Monoclinic TiZr2TaSe8 from first principles

This crystal was built from TiHf2TaSe8 (P2/m; itself made from HfSe2 by substitution) by replacing Hf by Zr.

Method
The geometry is from r2SCAN+D3(BJ) (our DFT code, 500 eV cutoff) under symmetry constraints. Single-point runs followed with LDA (VASP). Values from the hybrid HSE06+D3(BJ) (our DFT code) and rVV10 (our DFT code) follow a separate relaxation.

Computing times, on virtual CPUs of a shared AMD EPYC server
Method | k-points | One run
r2SCAN+D3(BJ) (our DFT code) | 5×9×3 | 2.3 min on 1 CPU
rVV10 (our DFT code) | 5×9×3 | 95 s on 1 CPU
LDA (VASP) | 5×9×3 | not given
r2SCAN+D3(BJ)+SOC (our DFT code) | 5×9×3 | 89 s on 8 CPUs
HSE06+D3(BJ) (our DFT code) | 5×9×3 | 84 s on 8 CPUs
One run is the wall time to compute the 12-atom cell from scratch, at fixed geometry with those k-points, plus any analysis of its bands, orbitals and charges, which differs between methods.

HSE06+D3(BJ) (our DFT code): In tests on layered crystals, this functional made a layer's own lattice about 1% too small, and put the layers about 3% too close. HSE06+D3(BJ) tends to make a metal's bands too wide and its moments too large, so a GGA is often nearer to measurement. The density of states is a broadened average over interpolated bands, and can be 20% or more from the value at the Fermi level itself.

Structure
The crystal is monoclinic, P2/m (No. 10), with a = 6.329 Å, b = 3.653 Å, c = 12.296 Å, β = 90.0°. Its sites are Ti 1c (0, 0, 1/2); Se 2n (0.167, 1/2, 0.1322), 2m (0.333, 0, 0.3751), 2n (0.166, 1/2, 0.6224), 2m (0.667, 0, 0.1323); Zr 1a (0, 0, 0), 1e (1/2, 1/2, 0); Ta 1h (1/2, 1/2, 1/2).

Properties
Property | r2SCAN+D3(BJ) | HSE06+D3(BJ) | rVV10 | LDA
Formation energy (eV/atom) | −1.317 | −1.286 | −1.088 | n/a
Volume per atom (Å³) | 23.69 | 21.88 | 24.34 | n/a
Bulk modulus (GPa) | 37 | n/a | 38 | n/a
Density of states within 0.4 eV of E_F (states/eV per atom) | 0.36 | 0.26 | 0.41 | 0.41
Shear modulus (GPa) | 27 | n/a | 24 | n/a

It has no band gap in r2SCAN+D3(BJ), and the states at the Fermi level are mainly Ti d and Ta d. It has none in HSE06+D3(BJ) either. VdW-DF2 in the program VASP disagrees on the volume per atom, giving 26.83 Å³.

Stability
At 0 K, rVV10 finds no imaginary vibration at the zone centre.